Relaxed structures from a DFT study of interstitial Si in LiTaO3 (R3c)

They can include metastable forms and reference structures, such as a clean host or a free molecule. Learned potentials proposed many of the starting structures, and made any amorphous part.

A periodic cell (Li16O48SiTa16), relaxed in HSE06:
81
Lattice="5.1374 -8.8982 0 -5.1374 -8.8982 0 -5.1374 -2.9661 -9.201" pbc="T T T"
Li -5.157 -11.815 -9.192
Li 0.029 -11.886 -9.081
Ta -7.717 -10.415 -8.508
Ta -2.587 -10.376 -8.462
Ta -5.149 -5.927 -8.482
Ta -5.153 -14.826 -8.389
O -1.669 -15.114 -7.612
O -7.029 -8.87 -7.577
O -4.516 -4.383 -7.588
O -4.177 -19.464 -7.52
O -4.156 -16.211 -7.544
O -6.795 -15.003 -7.472
O -6.666 -11.666 -7.492
O -1.596 -11.669 -7.488
O -4.204 -10.595 -7.457
O -1.973 -8.81 -7.547
O -4.143 -7.227 -7.506
O -4.464 -13.328 -7.428
Li -7.769 -13.28 -6.974
Li -2.473 -13.438 -6.927
Li -5.129 -8.876 -6.889
Li -0.045 -8.949 -6.905
Ta -2.559 -16.443 -6.262
Ta -5.098 -11.854 -6.168
Ta -2.581 -7.409 -6.182
Ta -0.027 -11.86 -6.149
O -0.964 -13.569 -5.516
O -3.296 -14.897 -5.38
O -0.676 -10.118 -5.367
O -6.074 -7.717 -5.251
O -3.398 -3.191 -5.347
O -3.548 -17.659 -5.209
O -6.118 -13.192 -5.157
O -5.741 -10.376 -5.155
O -3.581 -8.715 -5.21
O -0.954 -7.554 -5.222
O -3.231 -5.887 -5.205
O -3.48 -12.115 -5.141
Li -5.104 -6.132 -4.775
Li 2.558 -10.389 -4.586
Li -2.573 -10.347 -4.631
Li -0.064 -6.001 -4.59
Ta -2.775 -13.65 -3.996
Ta -2.531 -4.421 -3.982
Si -0.672 -12.516 -3.887
Ta -5.123 -8.902 -3.855
Ta -0.051 -8.881 -3.918
O 0.626 -13.354 -3.095
O -4.541 -7.308 -2.957
O 0.581 -7.286 -2.995
O -1.62 -18.002 -2.894
O -4.077 -10.204 -2.912
O 0.988 -10.126 -2.884
O -1.65 -9.048 -2.91
O -1.697 -5.708 -2.877
O -2.033 -2.905 -2.925
O -1.7 -14.764 -2.847
O -4.307 -13.498 -2.828
O -1.553 -11.642 -2.695
Li 2.454 -7.472 -2.257
Li -2.599 -7.382 -2.262
Li -0.002 -2.949 -2.233
Li 0.097 -11.513 -1.807
Ta -0.08 -14.841 -1.554
Ta -2.54 -10.383 -1.558
Ta 2.583 -10.354 -1.572
Ta -0.029 -5.897 -1.589
O -3.544 -6.131 -0.671
O -1.002 -16.13 -0.564
O -0.621 -13.279 -0.592
O -3.564 -11.695 -0.638
O 1.545 -11.63 -0.58
O -3.196 -8.837 -0.611
O 1.934 -8.818 -0.614
O -1.034 -7.244 -0.643
O 1.586 -6.167 -0.591
O -0.66 -4.381 -0.626
O -0.925 -1.684 -0.639
O -0.935 -10.524 -0.452
Li 2.567 -13.321 -0.013
Li 2.539 -4.462 -0.018

A periodic cell (Li16O48SiTa16, charge +3, net moment 1 μB), relaxed in HSE06:
81
Lattice="5.1374 -8.8982 0 -5.1374 -8.8982 0 -5.1374 -2.9661 -9.201" pbc="T T T"
Ta -2.57 -13.347 -9.055
Ta -5.233 -14.924 -8.494
Ta -7.71 -10.382 -8.533
Ta -2.601 -10.257 -8.493
Ta -5.017 -5.97 -8.49
O -1.742 -14.843 -7.677
O -4.278 -13.312 -7.675
O -1.683 -11.884 -7.671
O -4.201 -19.544 -7.542
O -4.19 -16.131 -7.469
O -6.827 -15.015 -7.484
O -6.661 -11.661 -7.539
O -4.168 -10.551 -7.472
O -7.117 -8.831 -7.545
O -1.882 -8.83 -7.483
O -4.137 -7.304 -7.483
O -4.483 -4.458 -7.478
Li -5.099 -17.839 -6.897
Li -7.692 -13.294 -6.909
Li -5.192 -8.914 -6.9
Li -2.566 -13.35 -6.427
Ta -2.597 -16.292 -6.202
Ta -5.097 -11.863 -6.208
Ta -0.016 -11.906 -6.206
Ta -2.569 -7.419 -6.177
Li -7.702 -10.389 -5.463
O -3.575 -17.605 -5.271
O -6.147 -13.176 -5.289
O -5.744 -10.352 -5.27
O -0.628 -10.333 -5.294
O -6.065 -7.636 -5.289
O -3.524 -3.198 -5.267
O -3.171 -14.773 -5.206
O -1.029 -13.164 -5.204
O -3.499 -12.11 -5.203
O -3.55 -8.743 -5.198
O -0.932 -7.604 -5.196
O -3.227 -5.908 -5.195
Li -5.115 -14.788 -4.604
Li -0.051 -14.839 -4.607
Li -2.537 -10.425 -4.608
Ta -2.601 -4.501 -3.95
Ta -5.083 -8.904 -3.948
Ta -0.031 -8.851 -3.944
Ta -2.572 -13.35 -3.805
O -1.693 -18.013 -3.022
O 1.028 -10.256 -3.016
O -1.909 -2.881 -3.021
O -1.571 -14.674 -2.894
O 0.95 -13.56 -2.919
O -4.218 -13.55 -2.898
O -1.919 -11.817 -2.901
O -4.146 -10.195 -2.917
O -1.608 -9.143 -2.932
O -4.542 -7.385 -2.934
O 0.627 -7.388 -2.926
O -1.555 -5.724 -2.932
Si 2.568 -10.385 -2.536
Li 0.038 -11.856 -2.27
Li 2.561 -7.454 -2.268
Li -2.569 -7.419 -2.309
Li -0.035 -2.944 -2.263
Ta -0.002 -14.862 -1.607
Ta -2.55 -10.376 -1.603
Ta -0.023 -5.922 -1.604
O -1.015 -16.133 -0.608
O -0.652 -13.316 -0.605
O 1.544 -11.813 -0.554
O -3.555 -11.708 -0.603
O -0.942 -10.61 -0.6
O -3.177 -8.85 -0.646
O 1.841 -8.781 -0.551
O -1.016 -7.228 -0.642
O -3.509 -6.165 -0.64
O 1.637 -6.123 -0.601
O -0.618 -4.402 -0.611
O -0.819 -1.654 -0.555
Li -2.57 -13.347 -0.075
Li -0.095 -8.872 -0.052
Li -5.066 -8.833 -0.053
Li -2.543 -4.544 -0.058

A periodic cell (Li16O48SiTa16, charge +4), relaxed in DD-RSH-CAM:
81
Lattice="5.1374 -8.8982 0 -5.1374 -8.8982 0 -5.1374 -2.9661 -9.201" pbc="T T T"
Ta -5.052 -14.852 -8.483
Ta -2.568 -10.483 -8.528
Ta -5.141 -6.012 -8.486
Ta -7.723 -10.428 -8.35
O -1.528 -11.755 -7.559
O -4.19 -10.684 -7.558
O -1.903 -8.917 -7.602
O -4.093 -16.155 -7.483
O -6.73 -15.109 -7.514
O -1.612 -15.143 -7.497
O -4.48 -13.351 -7.456
O -4.131 -7.329 -7.481
O -4.552 -4.485 -7.472
O -4.205 -19.542 -7.392
O -6.676 -11.712 -7.422
O -7.086 -8.9 -7.448
Li -5.117 -17.816 -7.047
Li -2.511 -13.415 -7.001
Li -5.144 -9.011 -7.016
Li -2.564 -4.492 -6.848
Ta -2.482 -7.484 -6.384
Ta -2.547 -16.341 -6.195
Ta -0.051 -11.988 -6.191
Ta -5.117 -11.878 -6.172
O -3.59 -17.687 -5.229
O -3.196 -14.791 -5.221
O -1.056 -13.256 -5.229
O -6.092 -13.165 -5.171
O -5.717 -10.334 -5.242
O -6.032 -7.678 -5.188
O -0.944 -7.736 -5.211
O -3.098 -6.081 -5.172
O -3.565 -3.314 -5.196
O -3.385 -11.785 -5.106
O -0.976 -10.495 -5.102
O -3.3 -9.014 -5.098
Li -0.024 -5.977 -4.647
Li -5.065 -5.947 -4.642
Li -2.542 -1.609 -4.639
Si -2.558 -10.429 -4.292
Ta -2.583 -13.481 -3.882
Ta -5.171 -8.897 -3.908
Ta 0.105 -8.945 -3.925
Li -2.484 -7.449 -3.853
Ta -2.565 -4.516 -3.879
O -1.995 -11.723 -3.082
O -3.945 -10.282 -3.086
O -1.73 -9.274 -3.09
O -1.532 -18.107 -2.876
O -1.555 -14.64 -2.874
O -4.207 -13.66 -2.924
O 0.953 -13.657 -2.919
O 1.049 -10.268 -2.94
O 0.564 -7.492 -2.883
O -4.394 -7.445 -2.925
O -1.607 -5.898 -2.912
O -1.94 -3.003 -2.917
Li -5.117 -11.943 -2.367
Li 0.013 -11.926 -2.392
Li 2.577 -7.474 -2.199
Li -2.626 -7.402 -1.783
Ta 0.034 -14.87 -1.553
Ta 2.597 -10.478 -1.584
Ta -0.034 -6.006 -1.56
Ta -2.554 -10.428 -1.455
O -1.013 -16.177 -0.662
O -0.566 -13.334 -0.615
O -3.538 -11.76 -0.6
O 1.588 -11.735 -0.58
O -0.908 -10.626 -0.605
O -3.189 -8.91 -0.559
O 1.991 -8.928 -0.649
O -1.065 -7.275 -0.566
O 1.609 -6.26 -0.646
O -0.605 -4.477 -0.597
O -0.907 -1.81 -0.612
O -3.523 -6.239 -0.525
Li -2.523 -13.484 -0.165
Li 5.081 -8.953 -0.019
Li 0.039 -8.89 -0.004
Li -2.549 -4.526 -0.025

A periodic cell (Li16O48SiTa16, charge +2), relaxed in DD-RSH-CAM:
81
Lattice="5.1374 -8.8982 0 -5.1374 -8.8982 0 -5.1374 -2.9661 -9.201" pbc="T T T"
Ta -2.568 -13.35 -9.185
Ta -5.22 -14.923 -8.473
Ta -7.709 -10.382 -8.538
Ta -2.605 -10.266 -8.474
Ta -5.026 -5.96 -8.472
O -1.722 -14.905 -7.692
O -4.345 -13.3 -7.685
O -1.639 -11.833 -7.684
O -7.135 -8.832 -7.553
O -4.191 -19.559 -7.548
O -6.831 -15.029 -7.475
O -6.654 -11.645 -7.546
O -1.893 -8.822 -7.472
O -4.121 -7.297 -7.476
O -4.216 -16.13 -7.423
O -4.154 -10.531 -7.426
O -4.47 -4.483 -7.43
Li -7.684 -13.303 -6.898
Li -5.188 -8.903 -6.89
Li 0.026 -8.944 -6.886
Li -2.567 -13.351 -6.504
Ta -2.596 -16.296 -6.21
Ta -5.1 -11.86 -6.216
Ta -0.013 -11.905 -6.214
Ta -2.569 -7.419 -6.172
Li -7.702 -10.389 -5.386
O -3.579 -17.592 -5.276
O -6.151 -13.165 -5.297
O -5.731 -10.353 -5.278
O -0.618 -10.335 -5.302
O -6.07 -7.64 -5.299
O -3.532 -3.208 -5.272
O -3.156 -14.767 -5.226
O -1.043 -13.153 -5.223
O -3.502 -12.126 -5.222
O -3.565 -8.723 -5.189
O -0.941 -7.626 -5.186
O -3.201 -5.906 -5.183
Li -5.121 -14.8 -4.616
Li -0.037 -14.838 -4.618
Li -2.544 -10.416 -4.621
Ta -5.099 -8.904 -3.941
Ta -0.024 -8.868 -3.936
Ta -2.591 -4.485 -3.942
Ta -2.572 -13.35 -3.829
O -1.7 -18.031 -3.083
O 1.046 -10.254 -3.074
O -1.92 -2.866 -3.077
O -1.559 -14.65 -2.908
O -4.203 -13.572 -2.912
O 0.959 -13.567 -2.916
O -1.945 -11.818 -2.915
O -4.144 -10.182 -2.914
O -1.598 -9.165 -2.929
O -4.57 -7.383 -2.931
O 0.616 -7.393 -2.923
O -1.541 -5.702 -2.929
Si 2.568 -10.384 -2.48
Li 0.053 -11.845 -2.266
Li 2.563 -7.472 -2.269
Li -2.571 -7.419 -2.326
Li -0.05 -2.937 -2.26
Ta -0.014 -14.846 -1.602
Ta -2.555 -10.395 -1.598
Ta -0.005 -5.918 -1.601
O -1.033 -16.115 -0.623
O -0.656 -13.325 -0.596
O -3.546 -11.706 -0.596
O -0.948 -10.635 -0.614
O -3.156 -8.855 -0.646
O -1.023 -7.207 -0.641
O -3.524 -6.182 -0.64
O 1.631 -6.116 -0.594
O -0.594 -4.396 -0.627
O 1.519 -11.881 -0.484
O 1.792 -8.727 -0.48
O -0.742 -1.637 -0.484
Li -2.571 -13.346 -0.054
Li -0.117 -8.882 -0.054
Li -5.062 -8.808 -0.055
Li -2.526 -4.559 -0.06

A periodic cell (Li16O48SiTa16), relaxed in DD-RSH-CAM:
81
Lattice="5.1374 -8.8982 0 -5.1374 -8.8982 0 -5.1374 -2.9661 -9.201" pbc="T T T"
Li -5.102 -2.996 -9.074
Ta -7.719 -10.415 -8.505
Ta -2.585 -10.38 -8.461
Ta -5.146 -5.926 -8.487
Ta -5.147 -14.83 -8.398
O -1.646 -15.122 -7.606
O -7.044 -8.871 -7.574
O -4.534 -4.387 -7.586
O -4.169 -19.474 -7.519
O -4.147 -16.198 -7.546
O -6.779 -15.017 -7.472
O -6.665 -11.653 -7.49
O -1.594 -11.656 -7.472
O -4.194 -10.616 -7.452
O -1.993 -8.82 -7.541
O -4.134 -7.209 -7.507
O -4.484 -13.34 -7.419
Li -7.778 -13.277 -6.983
Li -2.464 -13.452 -6.918
Li -0.044 -8.958 -6.906
Li -5.125 -8.877 -6.898
Ta -2.557 -16.446 -6.264
Ta -5.1 -11.861 -6.167
Ta -2.577 -7.405 -6.188
Ta -0.027 -11.858 -6.136
O -0.953 -13.559 -5.492
O -3.28 -14.91 -5.39
O -0.654 -10.108 -5.363
O -6.077 -7.728 -5.255
O -3.411 -3.199 -5.348
O -3.542 -17.645 -5.204
O -5.72 -10.382 -5.153
O -3.58 -8.697 -5.21
O -0.963 -7.558 -5.219
O -3.22 -5.892 -5.203
O -6.137 -13.181 -5.147
O -3.5 -12.138 -5.138
Li -5.101 -6.137 -4.806
Li 2.56 -10.387 -4.596
Li -2.574 -10.34 -4.647
Li -0.076 -6.013 -4.609
Ta -2.793 -13.68 -4.001
Ta -2.545 -4.416 -3.986
Si -0.696 -12.527 -3.883
Ta -5.117 -8.903 -3.863
Ta -0.049 -8.878 -3.921
O 0.597 -13.357 -3.111
O -4.561 -7.314 -2.954
O 0.566 -7.275 -2.998
O -1.597 -18.022 -2.892
O -4.059 -10.183 -2.915
O 0.995 -10.092 -2.873
O -1.632 -9.04 -2.903
O -1.702 -5.685 -2.873
O -2.063 -2.908 -2.925
O -1.718 -14.764 -2.835
O -4.304 -13.499 -2.814
O -1.52 -11.623 -2.691
Li 2.45 -7.478 -2.263
Li -2.601 -7.371 -2.265
Li 0.012 -2.951 -2.235
Li 0.101 -11.486 -1.808
Ta -0.091 -14.838 -1.559
Ta -2.522 -10.38 -1.564
Ta 2.587 -10.354 -1.578
Ta -0.034 -5.9 -1.589
O -3.563 -6.148 -0.674
O -1.01 -16.113 -0.557
O -0.612 -13.285 -0.589
O -3.559 -11.675 -0.642
O 1.538 -11.612 -0.586
O -3.171 -8.843 -0.601
O 1.958 -8.822 -0.61
O -1.044 -7.225 -0.64
O 1.565 -6.182 -0.582
O -0.643 -4.387 -0.622
O -0.935 -1.7 -0.638
O -0.934 -10.529 -0.448
Li 2.572 -13.321 -0.018
Li -0.024 -8.848 0
Li 2.535 -4.464 -0.026

A periodic cell (Li16O48SiTa16, charge +3, net moment 1 μB), relaxed in DD-RSH-CAM:
81
Lattice="5.1374 -8.8982 0 -5.1374 -8.8982 0 -5.1374 -2.9661 -9.201" pbc="T T T"
Ta -2.57 -13.351 -9.058
Ta -5.23 -14.934 -8.493
Ta -7.71 -10.382 -8.531
Ta -2.61 -10.252 -8.491
Ta -5.011 -5.964 -8.489
O -1.733 -14.848 -7.68
O -4.287 -13.318 -7.678
O -1.684 -11.874 -7.676
O -4.194 -19.56 -7.538
O -4.189 -16.125 -7.455
O -6.816 -15.028 -7.475
O -6.651 -11.647 -7.536
O -4.164 -10.555 -7.458
O -7.134 -8.83 -7.543
O -1.899 -8.831 -7.474
O -4.13 -7.286 -7.474
O -4.488 -4.46 -7.465
Li -5.102 -17.846 -6.906
Li -7.685 -13.293 -6.918
Li -5.197 -8.908 -6.909
Li -2.566 -13.351 -6.429
Ta -2.6 -16.296 -6.199
Ta -5.099 -11.857 -6.202
Ta -0.01 -11.907 -6.201
Ta -2.569 -7.419 -6.182
Li -7.703 -10.389 -5.485
O -3.583 -17.597 -5.271
O -6.152 -13.162 -5.289
O -5.733 -10.349 -5.272
O -0.614 -10.337 -5.295
O -6.075 -7.647 -5.29
O -3.526 -3.209 -5.268
O -3.155 -14.769 -5.209
O -1.041 -13.151 -5.206
O -3.504 -12.127 -5.205
O -3.56 -8.725 -5.19
O -0.943 -7.621 -5.188
O -3.206 -5.908 -5.188
Li -5.114 -14.786 -4.614
Li -0.053 -14.839 -4.617
Li -2.537 -10.428 -4.619
Ta -5.079 -8.9 -3.948
Ta -0.036 -8.851 -3.945
Ta -2.599 -4.506 -3.949
Ta -2.572 -13.35 -3.803
O -1.69 -18.027 -3.031
O 1.041 -10.247 -3.026
O -1.923 -2.875 -3.03
O -1.56 -14.653 -2.89
O -4.206 -13.57 -2.893
O 0.961 -13.574 -2.917
O -1.942 -11.818 -2.897
O -4.139 -10.178 -2.915
O -1.599 -9.163 -2.929
O -4.565 -7.383 -2.931
O 0.61 -7.391 -2.923
O -1.542 -5.705 -2.929
Si 2.568 -10.384 -2.559
Li 0.041 -11.856 -2.279
Li 2.561 -7.456 -2.278
Li -2.57 -7.419 -2.313
Li -0.036 -2.942 -2.273
Ta -0.003 -14.862 -1.603
Ta -2.548 -10.377 -1.6
Ta -0.024 -5.92 -1.601
O -1.024 -16.116 -0.604
O -0.637 -13.318 -0.604
O -3.56 -11.693 -0.602
O -0.952 -10.627 -0.596
O -3.16 -8.85 -0.642
O -1.026 -7.214 -0.638
O -3.516 -6.181 -0.636
O 1.628 -6.135 -0.6
O -0.599 -4.402 -0.608
O 1.533 -11.814 -0.53
O 1.845 -8.77 -0.527
O -0.812 -1.661 -0.531
Li -2.57 -13.348 -0.098
Li -0.101 -8.872 -0.064
Li -5.063 -8.828 -0.065
Li -2.541 -4.55 -0.069
